Computed properties of Ru2CuAl9 (P-3m1)

This crystal was modelled from Ag2CuAl9 (P-3m1; itself made from AgAl3 by substitution) by replacing Ag by Ru.

Our DFT code relaxed the cell in r2SCAN, with our DFT code's soft PAW datasets, plane waves to 500 eV, Gaussian smearing of 0.1 eV. A copy was also relaxed with the hybrid HSE06 (our DFT code) and PBEsol (our DFT code).

Computing times, on virtual CPUs of a shared AMD EPYC server
Method | k-points | One run
r2SCAN (our DFT code) | 7×7×5 | 28 s on 1 CPU
PBEsol (our DFT code) | 7×7×5 | 20 s on 1 CPU
r2SCAN-L (VASP) | 7×7×5 | not given
r2SCAN+SOC (our DFT code) | 7×7×5 | 71 s on 1 CPU
HSE06 (our DFT code) | 7×7×5 | 31 s on 6 CPUs
HSE12s (our DFT code) | 7×7×5 | 33 s on 6 CPUs
PBEsol+DMFT (w2dynamics) | 8×8×6 | not given
One run is the wall time to compute the 12-atom cell from scratch, at fixed geometry with those k-points, plus any analysis of its bands, orbitals and charges, which differs between methods. DMFT's k-points and times are for primitive cells, which can have fewer atoms, and one run covers its bands and all the iterations of its loop.

The resistivity is only the part that phonons cause in a perfect, ordered crystal, by the Boltzmann equation with harmonic phonons and no thermal expansion. In tests, half of 74 compounds measured 1.1 to 2 times r2SCAN's value, or 1.2 to 2.1 times PBEsol's, in part from their defects. A quarter measured more, carbides often several times as much, and a few about a third less than was computed. The mean over directions is the inverse of the mean conductivity, and is near a polycrystal's value. HSE06 tends to make a metal's bands too wide and its moments too large, so a GGA is often nearer to measurement.

The crystal is trigonal (P-3m1). Its primitive cell in extended XYZ format, in Å:
12
Lattice="5.405 0 0 -2.7025 4.6809 0 0 0 6.7618" pbc="T T T"
Al -1.339 3.894 2.288
Al -1.351 2.34 0
Al 2.702 0 0
Al 1.351 2.34 0
Al 1.363 0.787 4.474
Al 2.703 3.107 4.474
Al 4.042 0.787 4.474
Al 1.339 3.894 2.288
Al 0 1.574 2.288
Cu 0 0 0
Ru 0 3.121 4.625
Ru 2.703 1.56 2.137

Formation energy (eV/atom): r2SCAN gives −0.302, HSE06 gives −0.329, PBEsol gives −0.257
Volume per atom (Å³): r2SCAN gives 14.26, HSE06 gives 14.31, PBEsol gives 14.24
Resistivity from phonons at 300 K (mean over directions), in μΩ cm: r2SCAN gives 22.2, PBEsol gives 23.9
Bulk modulus (GPa): HSE06 gives 139, PBEsol gives 138

It has no band gap in r2SCAN, and the states at the Fermi level are mainly Al p and Ru d. It has none in HSE06 or HSE12s either. Dynamical mean-field theory (PBEsol+DMFT in w2dynamics; U = 4.7 eV and J = 0.62 eV on Ru d) describes the paramagnet at 600 K. Such results depend on U and J. The paramagnet is a Fermi liquid. It has a mass enhancement of 1.0 and no large unscreened d moment.

At 0 K, r2SCAN finds no imaginary vibration in a supercell of 96 atoms.